Triclinic KHSe3 from first principles

The starting structure is a calculated one from the Alexandria database (agm005919275).

How was it computed?
We optimised the atoms and lattice with plane-wave PBEsol in our DFT code, keeping the symmetry. We then ran the hybrid HSE06 (our DFT code) and r2SCAN (VASP) on the result. For comparison we relaxed it with the machine-learned potential PET-OMat-S.

Computing times, on virtual CPUs of a shared AMD EPYC server
Method | k-points | One run
PBEsol (our DFT code) | 4×4×4 | 60 s on 1 CPU
r2SCAN (VASP) | 4×4×4 | not given
TASK (VASP) | 4×4×4 | not given
HSE06 (our DFT code) | 3×3×3 | 42 s on 2 CPUs
HSEsol (VASP) | 3×3×3 | not given
PET-OMat-S | n/a | under 1 s on 1 CPU
One run is the wall time to compute the 10-atom cell from scratch, at fixed geometry with those k-points, plus any analysis of its bands, orbitals and charges, which differs between methods.

Where are the atoms?
The crystal is triclinic (P-1). Its primitive cell in fractional coordinates:
a, b, c = 6.476, 6.325, 6.419 Å; α, β, γ = 85.2°, 76.69°, 86.62°
H 0.3164 0.0416 0.4846
H 0.6836 0.9584 0.5154
K 0.2056 0.2079 0.981
K 0.7944 0.7921 0.019
Se 0.1894 0.8462 0.5513
Se 0.8106 0.1538 0.4487
Se 0.2962 0.6981 0.09
Se 0.7038 0.3019 0.91
Se 0.4483 0.6184 0.7179
Se 0.5517 0.3816 0.2821

What does the calculation predict?
Band gap (eV): PBEsol gives 0.71, HSE06 gives 1.53, r2SCAN gives 1.00
Formation energy (eV/atom): PBEsol gives −0.380, PET-OMat-S gives −0.397
Volume per atom (Å³): PBEsol gives 25.48, PET-OMat-S gives 30.48
Bulk modulus (GPa): PBEsol gives 15, PET-OMat-S gives 6
Harmonic-mean electron mass (m_e): PBEsol gives 0.289, r2SCAN gives 0.322
Harmonic-mean hole mass (m_e): PBEsol gives 0.54, r2SCAN gives 0.56
Shear modulus (GPa): PBEsol gives 7, PET-OMat-S gives 3

In PBEsol the gap is indirect; the valence edge is mainly Se p; the conduction edge is mainly Se p.

What is known of its stability?
At 0 K, PBEsol finds no imaginary vibration at the zone centre, though PET-OMat-S finds a vibration that is very soft or unstable.